Relaxed structures: TaNi3

In TaNi3, every Ni atom was replaced by Ru, Pd or Ir. Each began in the structure of TaNi3, and the atoms and the lattice relaxed within its symmetry.

TaNi3 (P63/mmc), relaxed in optB88-vdW (VASP):
{"group": "P6_3/mmc", "cell": {"a": 5.129, "c": 4.322}, "sites": [["Ni", "6h", 0.1634, 0.3268, 0.25], ["Ta", "2d", "1/3", "2/3", 0.75]]}

TaRu3 (P63/mmc), relaxed in optB88-vdW (VASP):
{"group": "P6_3/mmc", "cell": {"a": 5.588, "c": 4.377}, "sites": [["Ru", "6h", 0.1663, 0.3326, 0.25], ["Ta", "2d", "1/3", "2/3", 0.75]]}

TaRu3 (P63/mmc), relaxed in r2SCAN+rVV10 (our DFT code):
{"group": "P6_3/mmc", "cell": {"a": 5.538, "c": 4.34}, "sites": [["Ru", "6h", 0.1664, 0.3328, 0.25], ["Ta", "2d", "1/3", "2/3", 0.75]]}

TaPd3 (P63/mmc), relaxed in optB88-vdW (VASP):
{"group": "P6_3/mmc", "cell": {"a": 5.542, "c": 4.676}, "sites": [["Pd", "6h", 0.1684, 0.3368, 0.25], ["Ta", "2d", "1/3", "2/3", 0.75]]}

TaPd3 (P63/mmc), relaxed in r2SCAN+rVV10 (our DFT code):
{"group": "P6_3/mmc", "cell": {"a": 5.485, "c": 4.622}, "sites": [["Pd", "6h", 0.1681, 0.3361, 0.25], ["Ta", "2d", "1/3", "2/3", 0.75]]}

TaIr3 (P63/mmc), relaxed in optB88-vdW (VASP):
{"group": "P6_3/mmc", "cell": {"a": 5.59, "c": 4.494}, "sites": [["Ir", "6h", 0.1644, 0.3288, 0.25], ["Ta", "2d", "1/3", "2/3", 0.75]]}

TaIr3 (P63/mmc), relaxed in r2SCAN+rVV10 (our DFT code):
{"group": "P6_3/mmc", "cell": {"a": 5.524, "c": 4.444}, "sites": [["Ir", "6h", 0.1642, 0.3283, 0.25], ["Ta", "2d", "1/3", "2/3", 0.75]]}

TaIr3 (P63/mmc), held on the lattice of TaNi3, relaxed in r2SCAN (our DFT code):
{"group": "P6_3/mmc", "cell": {"a": 5.089, "c": 4.273}, "sites": [["Ir", "6h", 0.165, 0.3301, 0.25], ["Ta", "2d", "1/3", "2/3", 0.75]]}

TaIr3 (P63/mmc), held on the lattice of TaNi3, relaxed in PBEsol (our DFT code):
{"group": "P6_3/mmc", "cell": {"a": 5.075, "c": 4.261}, "sites": [["Ir", "6h", 0.1651, 0.3302, 0.25], ["Ta", "2d", "1/3", "2/3", 0.75]]}

TaIr3 (P63/mmc), held on the lattice of TaNi3, relaxed in optB88-vdW (VASP):
{"group": "P6_3/mmc", "cell": {"a": 5.129, "c": 4.322}, "sites": [["Ir", "6h", 0.1651, 0.3303, 0.25], ["Ta", "2d", "1/3", "2/3", 0.75]]}

TaIr3 (P63/mmc), held on the lattice of TaNi3, relaxed in r2SCAN+rVV10 (our DFT code):
{"group": "P6_3/mmc", "cell": {"a": 5.073, "c": 4.259}, "sites": [["Ir", "6h", 0.1651, 0.3301, 0.25], ["Ta", "2d", "1/3", "2/3", 0.75]]}
